Relaxed structures: InGa3AlP5

One point defect at a time was put into InGa3AlP5: P vacancy (site 3 of 5); In-on-P antisite (site 3 of 5); Ga vacancy (site 1 of 3). The perfect cell has 40 atoms. Its lattice was held, and the atoms relaxed.

A neutral P vacancy (site 3 of 5) in InGa3AlP5 (R3m), 40-atom cell, spin-polarized, relaxed in r2SCAN:
{"group": "R3m", "cell": {"a": 7.838, "c": 48.189}, "sites": [["Al", "3a", 0, 0, 0.1976], ["Al", "9b", 0.0028, 0.5014, 0.1956], ["Ga", "3a", 0, 0, 0.0037], ["Ga", "3a", 0, 0, 0.4008], ["Ga", "3a", 0, 0, 0.8082], ["Ga", "9b", 0.0037, 0.5018, 0.7982], ["Ga", "9b", 0.004, 0.502, 0.402], ["Ga", "9b", 0.1674, 0.3348, 0.3359], ["In", "3a", 0, 0, 0.5986], ["In", "9b", 0.0016, 0.5008, 0.6004], ["P", "3a", 0, 0, 0.0532], ["P", "3a", 0, 0, 0.2464], ["P", "3a", 0, 0, 0.4498], ["P", "3a", 0, 0, 0.6524], ["P", "9b", 0.0014, 0.5007, 0.6534], ["P", "9b", 0.0028, 0.5014, 0.8475], ["P", "9b", 0.0089, 0.5045, 0.4513], ["P", "9b", 0.167, 0.3341, 0.385], ["P", "9b", 0.169, 0.338, 0.5778]]}

A neutral P vacancy (site 3 of 5) in InGa3AlP5 (R3m), 40-atom cell, spin-polarized, relaxed in PBEsol:
{"group": "R3m", "cell": {"a": 7.818, "c": 48.044}, "sites": [["Al", "3a", 0, 0, 0.8024], ["Al", "9b", 0.0041, 0.5021, 0.805], ["Ga", "3a", 0, 0, 0.1911], ["Ga", "3a", 0, 0, 0.5992], ["Ga", "3a", 0, 0, 0.996], ["Ga", "9b", 0.0021, 0.5011, 0.9976], ["Ga", "9b", 0.1685, 0.337, 0.535], ["Ga", "9b", 0.1692, 0.3383, 0.9312], ["In", "3a", 0, 0, 0.4021], ["In", "9b", 0.1678, 0.3356, 0.7328], ["P", "3a", 0, 0, 0.3481], ["P", "3a", 0, 0, 0.5501], ["P", "3a", 0, 0, 0.7533], ["P", "3a", 0, 0, 0.9464], ["P", "9b", 0.0009, 0.5005, 0.9484], ["P", "9b", 0.0061, 0.5031, 0.7558], ["P", "9b", 0.1676, 0.3351, 0.6798], ["P", "9b", 0.1677, 0.3355, 0.4858], ["P", "9b", 0.1719, 0.3439, 0.8817]]}

A neutral In-on-P antisite (site 3 of 5) in InGa3AlP5 (R3m), 40-atom cell, spin-polarized, relaxed in r2SCAN:
{"group": "R3m", "cell": {"a": 7.838, "c": 48.189}, "sites": [["Al", "3a", 0, 0, 0.1976], ["Al", "9b", 0.0284, 0.5142, 0.1999], ["Ga", "3a", 0, 0, 0.0013], ["Ga", "3a", 0, 0, 0.4012], ["Ga", "3a", 0, 0, 0.7953], ["Ga", "9b", 0.0006, 0.5003, 0.7981], ["Ga", "9b", 0.0039, 0.502, 0.0032], ["Ga", "9b", 0.1689, 0.3378, 0.733], ["In", "3a", 0, 0, 0.6051], ["In", "3a", 0, 0, 0.8476], ["In", "9b", 0.1673, 0.3347, 0.9337], ["P", "3a", 0, 0, 0.0496], ["P", "3a", 0, 0, 0.2459], ["P", "3a", 0, 0, 0.4499], ["P", "3a", 0, 0, 0.6566], ["P", "9b", 0.002, 0.501, 0.0518], ["P", "9b", 0.0027, 0.5013, 0.8476], ["P", "9b", 0.0097, 0.5048, 0.248], ["P", "9b", 0.1675, 0.3349, 0.9864], ["P", "9b", 0.1686, 0.3371, 0.7815]]}

A neutral In-on-P antisite (site 3 of 5) in InGa3AlP5 (R3m), 40-atom cell, spin-polarized, relaxed in PBEsol:
{"group": "R3m", "cell": {"a": 7.818, "c": 48.044}, "sites": [["Al", "3a", 0, 0, 0.8024], ["Al", "9b", 0.1812, 0.3624, 0.1334], ["Ga", "3a", 0, 0, 0.2047], ["Ga", "3a", 0, 0, 0.5988], ["Ga", "3a", 0, 0, 0.9989], ["Ga", "9b", 0.0046, 0.5023, 0.6005], ["Ga", "9b", 0.167, 0.3341, 0.5353], ["Ga", "9b", 0.169, 0.3379, 0.3302], ["In", "3a", 0, 0, 0.1522], ["In", "3a", 0, 0, 0.3944], ["In", "9b", 0.001, 0.5005, 0.3997], ["P", "3a", 0, 0, 0.343], ["P", "3a", 0, 0, 0.55], ["P", "3a", 0, 0, 0.754], ["P", "3a", 0, 0, 0.9505], ["P", "9b", 0.0016, 0.5008, 0.3471], ["P", "9b", 0.0036, 0.5018, 0.5518], ["P", "9b", 0.1677, 0.3355, 0.2815], ["P", "9b", 0.1682, 0.3364, 0.4858], ["P", "9b", 0.1721, 0.3443, 0.0852]]}

A neutral Ga vacancy (site 1 of 3) in InGa3AlP5 (R3m), 40-atom cell, spin-polarized, relaxed in r2SCAN:
{"group": "R3m", "cell": {"a": 7.838, "c": 48.189}, "sites": [["Al", "3a", 0, 0, 0.1973], ["Al", "9b", 0.1668, 0.3337, 0.5307], ["Ga", "3a", 0, 0, 0.4005], ["Ga", "3a", 0, 0, 0.7986], ["Ga", "9b", 0.001, 0.5005, 0.4001], ["Ga", "9b", 0.0031, 0.5015, 0.0021], ["Ga", "9b", 0.1667, 0.3335, 0.1322], ["In", "3a", 0, 0, 0.6009], ["In", "9b", 0.1669, 0.3337, 0.9356], ["P", "3a", 0, 0, 0.0523], ["P", "3a", 0, 0, 0.2463], ["P", "3a", 0, 0, 0.4496], ["P", "3a", 0, 0, 0.6536], ["P", "3a", 0, 0, 0.8479], ["P", "9b", 0.0001, 0.5001, 0.0513], ["P", "9b", 0.0065, 0.5032, 0.6543], ["P", "9b", 0.1667, 0.3334, 0.1815], ["P", "9b", 0.1671, 0.3341, 0.7828], ["P", "9b", 0.1676, 0.3353, 0.5796]]}

A neutral Ga vacancy (site 1 of 3) in InGa3AlP5 (R3m), 40-atom cell, spin-polarized, relaxed in PBEsol:
{"group": "R3m", "cell": {"a": 7.818, "c": 48.044}, "sites": [["Al", "3a", 0, 0, 0.8022], ["Al", "9b", 0.001, 0.5005, 0.8026], ["Ga", "3a", 0, 0, 0.2022], ["Ga", "3a", 0, 0, 0.5996], ["Ga", "9b", 0.0061, 0.5031, 0.6006], ["Ga", "9b", 0.1668, 0.3337, 0.5346], ["Ga", "9b", 0.1687, 0.3375, 0.331], ["In", "3a", 0, 0, 0.3989], ["In", "9b", 0.1671, 0.3342, 0.7303], ["P", "3a", 0, 0, 0.1525], ["P", "3a", 0, 0, 0.3462], ["P", "3a", 0, 0, 0.5503], ["P", "3a", 0, 0, 0.7528], ["P", "3a", 0, 0, 0.9522], ["P", "9b", 0.0005, 0.5003, 0.9485], ["P", "9b", 0.0022, 0.5011, 0.551], ["P", "9b", 0.0028, 0.5014, 0.7534], ["P", "9b", 0.1669, 0.3337, 0.4851], ["P", "9b", 0.1732, 0.3464, 0.6781]]}
